Relaxed structures: KIBr2

In KIBr2, every K atom was replaced by Li, Rb or Cs. Each began in the structure of KIBr2, and the atoms and the lattice relaxed within its symmetry.

KIBr2 (P63/mmc), relaxed in LDA (VASP):
{"group": "P6_3/mmc", "cell": {"a": 5.029, "c": 15.945}, "sites": [["Br", "4f", "1/3", "2/3", 0.0811], ["I", "2c", "1/3", "2/3", 0.25], ["K", "2a", 0, 0, 0]]}

KIBr2 (P63/mmc), relaxed in BEEF-vdW (VASP):
{"group": "P6_3/mmc", "cell": {"a": 5.166, "c": 17.29}, "sites": [["Br", "4f", "1/3", "2/3", 0.0903], ["I", "2c", "1/3", "2/3", 0.25], ["K", "2a", 0, 0, 0]]}

KIBr2 (P63/mmc), relaxed in SCAN (VASP):
{"group": "P6_3/mmc", "cell": {"a": 5.217, "c": 16.285}, "sites": [["Br", "4f", "1/3", "2/3", 0.0831], ["I", "2c", "1/3", "2/3", 0.25], ["K", "2a", 0, 0, 0]]}

KIBr2 (P63/mmc), relaxed in rev-vdW-DF2 (CP2K):
{"group": "P6_3/mmc", "cell": {"a": 5.104, "c": 16.757}, "sites": [["Br", "4f", "1/3", "2/3", 0.0856], ["I", "2c", "1/3", "2/3", 0.25], ["K", "2a", 0, 0, 0]]}

LiIBr2 (P63/mmc), relaxed in BEEF-vdW (VASP):
{"group": "P6_3/mmc", "cell": {"a": 4.292, "c": 16.504}, "sites": [["Br", "4f", "1/3", "2/3", 0.0825], ["I", "2c", "1/3", "2/3", 0.25], ["Li", "2a", 0, 0, 0]]}

LiIBr2 (P63/mmc), relaxed in SCAN (VASP):
{"group": "P6_3/mmc", "cell": {"a": 4.2, "c": 16.259}, "sites": [["Br", "4f", "1/3", "2/3", 0.0829], ["I", "2c", "1/3", "2/3", 0.25], ["Li", "2a", 0, 0, 0]]}

LiIBr2 (P63/mmc), relaxed in rev-vdW-DF2 (CP2K):
{"group": "P6_3/mmc", "cell": {"a": 4.163, "c": 16.448}, "sites": [["Br", "4f", "1/3", "2/3", 0.0825], ["I", "2c", "1/3", "2/3", 0.25], ["Li", "2a", 0, 0, 0]]}

RbIBr2 (P63/mmc), relaxed in BEEF-vdW (VASP) (doubtful: it relaxed to a cell whose proportions differ from the given one's by over 8%):
{"group": "P6_3/mmc", "cell": {"a": 5.484, "c": 17.241}, "sites": [["Br", "4f", "1/3", "2/3", 0.0899], ["I", "2c", "1/3", "2/3", 0.25], ["Rb", "2a", 0, 0, 0]]}

RbIBr2 (P63/mmc), relaxed in SCAN (VASP):
{"group": "P6_3/mmc", "cell": {"a": 5.578, "c": 16.01}, "sites": [["Br", "4f", "1/3", "2/3", 0.0802], ["I", "2c", "1/3", "2/3", 0.25], ["Rb", "2a", 0, 0, 0]]}

RbIBr2 (P63/mmc), relaxed in rev-vdW-DF2 (CP2K):
{"group": "P6_3/mmc", "cell": {"a": 5.476, "c": 16.482}, "sites": [["Br", "4f", "1/3", "2/3", 0.0828], ["I", "2c", "1/3", "2/3", 0.25], ["Rb", "2a", 0, 0, 0]]}

CsIBr2 (P63/mmc), relaxed in LDA (VASP):
{"group": "P6_3/mmc", "cell": {"a": 5.791, "c": 15.035}, "sites": [["Br", "4f", "1/3", "2/3", 0.0709], ["Cs", "2a", 0, 0, 0], ["I", "2c", "1/3", "2/3", 0.25]]}

CsIBr2 (P63/mmc), relaxed in BEEF-vdW (VASP) (doubtful: it relaxed to a cell whose proportions differ from the given one's by over 8%):
{"group": "P6_3/mmc", "cell": {"a": 5.937, "c": 16.87}, "sites": [["Br", "4f", "1/3", "2/3", 0.0864], ["Cs", "2a", 0, 0, 0], ["I", "2c", "1/3", "2/3", 0.25]]}

CsIBr2 (P63/mmc), relaxed in SCAN (VASP):
{"group": "P6_3/mmc", "cell": {"a": 6.012, "c": 15.574}, "sites": [["Br", "4f", "1/3", "2/3", 0.0755], ["Cs", "2a", 0, 0, 0], ["I", "2c", "1/3", "2/3", 0.25]]}

CsIBr2 (P63/mmc), relaxed in HSE06 (VASP):
{"group": "P6_3/mmc", "cell": {"a": 5.979, "c": 16.179}, "sites": [["Br", "4f", "1/3", "2/3", 0.0831], ["Cs", "2a", 0, 0, 0], ["I", "2c", "1/3", "2/3", 0.25]]}

CsIBr2 (P63/mmc), relaxed in rev-vdW-DF2 (CP2K):
{"group": "P6_3/mmc", "cell": {"a": 5.946, "c": 15.935}, "sites": [["Br", "4f", "1/3", "2/3", 0.077], ["Cs", "2a", 0, 0, 0], ["I", "2c", "1/3", "2/3", 0.25]]}

RbIBr2 (P63/mmc), held on the lattice of KIBr2, relaxed in r2SCAN (our DFT code):
{"group": "P6_3/mmc", "cell": {"a": 5.23, "c": 16.438}, "sites": [["Br", "4f", "1/3", "2/3", 0.0856], ["I", "2c", "1/3", "2/3", 0.25], ["Rb", "2a", 0, 0, 0]]}

RbIBr2 (P63/mmc), held on the lattice of KIBr2, relaxed in PBEsol (our DFT code):
{"group": "P6_3/mmc", "cell": {"a": 5.273, "c": 15.963}, "sites": [["Br", "4f", "1/3", "2/3", 0.0816], ["I", "2c", "1/3", "2/3", 0.25], ["Rb", "2a", 0, 0, 0]]}

RbIBr2 (P63/mmc), held on the lattice of KIBr2, relaxed in BEEF-vdW (VASP):
{"group": "P6_3/mmc", "cell": {"a": 5.166, "c": 17.288}, "sites": [["Br", "4f", "1/3", "2/3", 0.092], ["I", "2c", "1/3", "2/3", 0.25], ["Rb", "2a", 0, 0, 0]]}

RbIBr2 (P63/mmc), held on the lattice of KIBr2, relaxed in SCAN (VASP):
{"group": "P6_3/mmc", "cell": {"a": 5.215, "c": 16.29}, "sites": [["Br", "4f", "1/3", "2/3", 0.0847], ["I", "2c", "1/3", "2/3", 0.25], ["Rb", "2a", 0, 0, 0]]}

RbIBr2 (P63/mmc), held on the lattice of KIBr2, relaxed in HSE06 (VASP):
{"group": "P6_3/mmc", "cell": {"a": 5.313, "c": 16.37}, "sites": [["Br", "4f", "1/3", "2/3", 0.0862], ["I", "2c", "1/3", "2/3", 0.25], ["Rb", "2a", 0, 0, 0]]}

RbIBr2 (P63/mmc), held on the lattice of KIBr2, relaxed in rev-vdW-DF2 (CP2K):
{"group": "P6_3/mmc", "cell": {"a": 5.104, "c": 16.757}, "sites": [["Br", "4f", "1/3", "2/3", 0.0875], ["I", "2c", "1/3", "2/3", 0.25], ["Rb", "2a", 0, 0, 0]]}
